Trigonal GaScNAs from first principles

GaScNAs was built from GaAlNP (P3m1; itself made from AlN by substitution) by replacing P by As, then replacing Al by Sc.

The geometry is from PBEsol (VASP, 520 eV cutoff) under symmetry constraints. Single-point runs followed with r2SCAN (VASP). Values from the machine-learned potential PET-MAD-S 1.6 and PBE (Quantum ESPRESSO) follow a separate relaxation.

Computing times, on virtual CPUs of a shared server
Method | k-points | One run
PBEsol (VASP) | 13×13×7 | not given
PBE (Quantum ESPRESSO) | 13×13×7 | 2 min on 2 CPUs
r2SCAN (VASP) | 13×13×7 | not given
PET-MAD-S 1.6 | n/a | under 1 s on 1 CPU
One run is the wall time to compute the 4-atom cell from scratch, at fixed geometry with those k-points, plus any analysis of its bands, orbitals and charges, which differs between methods.

Property | Method and value
Band gap (eV) | PBEsol gives 0.45, r2SCAN gives 0.79, PBE gives 0.56
Formation energy (eV/atom) | PBEsol gives −0.895, PET-MAD-S 1.6 gives −1.049
Volume per atom (Å³) | PBEsol gives 17.87, PET-MAD-S 1.6 gives 18.17, PBE gives 18.50
Bulk modulus (GPa) | PET-MAD-S 1.6 gives 93
Harmonic-mean electron mass (m_e) | PBEsol gives 0.652, r2SCAN gives 0.669
Harmonic-mean hole mass (m_e) | PBEsol gives 0.21, r2SCAN gives 0.23

In PBEsol the gap is indirect; the valence edge is mainly As p; the conduction edge is mainly Sc d.

At 0 K, local-orbital PBE in the program CP2K finds no imaginary vibration at the zone centre.

The crystal is trigonal (P3m1). Its primitive cell in POSCAR format:
GaScNAs
1.0
3.751 0 0
-1.8755 -3.2485 0
0 0 -5.8647
N Sc As Ga
1 1 1 1
Direct
0.6667 0.3333 0.3904
0.3333 0.6667 0.4211
0.3333 0.6667 0.891
0.6667 0.3333 0.0575

Sc has 2 As at 2.76 to 3.11 and 3 N at 2.17 Å; Ga has 3 As at 2.38 and 1 N at 1.95 Å.